Monoclinic NiAu6In2 from first principles

This crystal was derived from PdAu6In2 (C2/m) by replacing Pd by Ni.

The geometry is from r2SCAN (VASP, 500 eV cutoff) under symmetry constraints. Values from PBEsol (GPAW) and the machine-learned potential SevenNet-l3i5 follow a separate relaxation.

Computing times, on virtual CPUs of a shared Intel Xeon server
Method | k-points | One run
r2SCAN (VASP) | 9×9×4 | not given
r2SCAN (GPAW) | 9×9×4 | 8.1 min on 8 CPUs
PBEsol (GPAW) | 9×9×4 | 2.9 min on 8 CPUs
OFR2 (VASP) | 9×9×4 | not given
SevenNet-l3i5 | n/a | under 1 s on 1 CPU
One run is the wall time to compute the 9-atom cell from scratch, at fixed geometry with those k-points, plus any analysis of its bands, orbitals and charges, which differs between methods.

The properties listed below are for a state with no moment on Ni. The density of states is a broadened average over interpolated bands, and can be 20% or more from the value at the Fermi level itself.

The crystal is monoclinic (C2/m). Its primitive cell in fractional coordinates:
a, b, c = 5.18, 5.18, 8.608 Å; α, β, γ = 109.51°, 109.51°, 46.98°
Ni 0 0 0
In 0.3443 0.3443 0.7878
In 0.6557 0.6557 0.2122
Au 0.0035 0.0035 0.6776
Au 0.9965 0.9965 0.3224
Au 0.3289 0.3289 0.1056
Au 0.6711 0.6711 0.8944
Au 0.334 0.334 0.4463
Au 0.666 0.666 0.5537

Formation energy (eV/atom): r2SCAN gives −0.088, PBEsol gives −0.104, SevenNet-l3i5 gives −0.111
Volume per atom (Å³): r2SCAN gives 17.48, PBEsol gives 17.13, SevenNet-l3i5 gives 18.20
Bulk modulus (GPa): SevenNet-l3i5 gives 110
Density of states at E_F (states/eV per atom): r2SCAN gives 0.34, PBEsol gives 0.36

It has no band gap in r2SCAN.

At 0 K, SevenNet-l3i5 finds no imaginary vibration in a supercell of 72 atoms.